Relaxed structures: CaAl2O4

In CaAl2O4, one Ca atom in 4 was replaced by Zn, Ga or Ce. All runs used one cell of 28 atoms, in which the atoms and the lattice relaxed.

CaAl2O4 (P21/m), relaxed in PBEsol:
{"group": "P2_1/m", "cell": {"a": 5.559, "b": 3.77, "c": 7.033, "beta": 101.4}, "sites": [["Al", "2e", 0.156, 0.75, 0.1132], ["Al", "2e", 0.3462, 0.25, 0.8705], ["Ca", "2e", 0.2313, 0.25, 0.4283], ["O", "2e", 0.0417, 0.25, 0.6949], ["O", "2e", 0.1437, 0.25, 0.0754], ["O", "2e", 0.3579, 0.75, 0.9276], ["O", "2e", 0.4433, 0.75, 0.3088]]}

Zn substituting for Ca in CaAl2O4 (P21/m), 1 in 4, relaxed in PBEsol:
28
Lattice="-5.5779 3.763 0.0085 5.5779 3.763 -0.0085 1.3897 -3.763 -6.865" pbc="T T T"
O -0.759 -0.944 -6.38
O 4.817 -0.944 -6.385
O 2.045 -0.944 -6.336
O 2.062 2.819 -6.319
Al 2.035 0.912 -6.059
Al -3.543 0.963 -6.05
Al -0.749 0.944 -6.001
Al 4.829 0.931 -6.01
O 0.674 1.015 -4.801
O 0.674 4.622 -4.801
O 3.41 0.862 -4.72
O -2.168 1.012 -4.711
Zn -2.667 2.819 -4.044
Ca 2.028 2.819 -3.914
Ca -0.563 0.835 -2.938
Ca -0.563 4.802 -2.938
O -2.095 2.819 -2.161
O 0.596 -0.944 -2.054
O 0.616 2.819 -2.094
O 3.499 2.819 -2.129
Al -3.535 2.819 -0.92
Al 2.075 2.819 -0.898
Al -0.756 2.819 -0.796
Al 4.827 2.819 -0.762
O -0.741 0.945 -0.528
O -3.534 4.702 -0.477
O -0.741 4.692 -0.528
O 2.044 4.698 -0.486

Ga substituting for Ca in CaAl2O4 (P21/m), 1 in 4, spin-polarized, relaxed in PBEsol:
28
Lattice="-5.587 3.7528 -0.0092 5.587 3.7528 0.0092 1.37 -3.7528 -6.9098" pbc="T T T"
O -0.764 -0.938 -6.423
O 2.037 -0.938 -6.426
O 4.815 -0.938 -6.437
O 2.059 2.815 -6.356
Al 2.029 0.904 -6.096
Al -3.558 0.972 -6.105
Al 4.824 0.917 -6.034
Al -0.763 0.96 -6.044
O 0.659 1.034 -4.846
O 0.659 4.595 -4.846
O 3.403 0.843 -4.737
O -2.183 1.033 -4.746
Ga -3.003 2.815 -3.92
Ca 2.044 2.815 -3.942
Ca -0.569 0.851 -2.968
Ca -0.569 4.778 -2.968
O -2.074 2.815 -2.165
O 0.635 2.815 -2.12
O 3.522 2.815 -2.14
O 0.623 -0.938 -2.048
Al -3.529 2.815 -0.892
Al 2.091 2.815 -0.909
Al -0.731 2.815 -0.795
Al 4.847 2.815 -0.754
O -0.727 0.944 -0.535
O -3.522 4.689 -0.482
O -0.727 4.685 -0.535
O 2.065 4.693 -0.473

Ce substituting for Ca in CaAl2O4 (P21/m), 1 in 4, spin-polarized, relaxed in PBEsol:
28
Lattice="-5.5748 3.7708 0.0124 5.5748 3.7708 -0.0124 1.3937 -3.7708 -7.0478" pbc="T T T"
O -0.687 -0.943 -6.551
O 4.866 -0.943 -6.566
O 2.089 -0.943 -6.549
O 2.097 2.828 -6.52
Al -3.467 0.923 -6.273
Al 2.108 0.963 -6.285
Al 4.861 0.937 -6.155
Al -0.714 0.949 -6.143
O 3.439 0.927 -4.918
O -2.136 0.959 -4.905
O 0.739 0.976 -4.95
O 0.739 4.68 -4.95
Ce 2.023 -0.943 -3.991
Ca 2.098 2.828 -4.018
Ca -0.694 0.914 -3.005
Ca -0.694 4.742 -3.005
O -4.918 2.828 -2.052
O -2.041 2.828 -2.134
O 0.652 2.828 -2.131
O 3.537 2.828 -2.15
Al -3.454 2.828 -0.852
Al 2.11 2.828 -0.933
Al -0.7 2.828 -0.802
Al 4.847 2.828 -0.79
O -0.694 0.94 -0.524
O -3.474 4.71 -0.484
O -0.694 4.716 -0.524
O 2.1 4.717 -0.496
